Relaxed structures: NiCu

Hydrostatic pressure was applied to NiCu. The atoms and the lattice relaxed at each pressure.

NiCu (R-3m), at 2 GPa, relaxed in PBEsol (Quantum ESPRESSO):
{"group": "R-3m", "cell": {"a": 2.462, "c": 12.148}, "sites": [["Cu", "3a", 0, 0, 0], ["Ni", "3b", 0, 0, 0.5]]}

NiCu (R-3m), at 4 GPa, relaxed in PBEsol (Quantum ESPRESSO):
{"group": "R-3m", "cell": {"a": 2.455, "c": 12.112}, "sites": [["Cu", "3a", 0, 0, 0], ["Ni", "3b", 0, 0, 0.5]]}

NiCu (R-3m), at 6 GPa, relaxed in PBEsol (Quantum ESPRESSO):
{"group": "R-3m", "cell": {"a": 2.448, "c": 12.077}, "sites": [["Cu", "3a", 0, 0, 0], ["Ni", "3b", 0, 0, 0.5]]}
